Relaxed structures: Mg2SnSiN4

Biaxial strain was applied to Mg2SnSiN4 in the (001) plane. Positive strain is tensile. The atoms and the rest of the lattice relaxed, so that the only stress is the imposed one.

Mg2SnSiN4 (I-4), -3% biaxial strain in the (001) plane, relaxed in PBEsol (VASP):
{"group": "I-4", "cell": {"a": 4.57, "c": 9.147}, "sites": [["Mg", "2a", 0, 0, 0], ["Mg", "2c", 0, 0.5, 0.25], ["N", "8g", 0.2204, 0.2792, 0.8628], ["Si", "2d", 0, 0.5, 0.75], ["Sn", "2b", 0, 0, 0.5]]}

Mg2SnSiN4 (I-4), -3% biaxial strain in the (001) plane, other dimensions held, relaxed in PBEsol (VASP):
{"group": "I-4", "cell": {"a": 4.57, "c": 8.798}, "sites": [["Mg", "2a", 0, 0, 0], ["Mg", "2c", 0, 0.5, 0.25], ["N", "8g", 0.2204, 0.2772, 0.8626], ["Si", "2d", 0, 0.5, 0.75], ["Sn", "2b", 0, 0, 0.5]]}
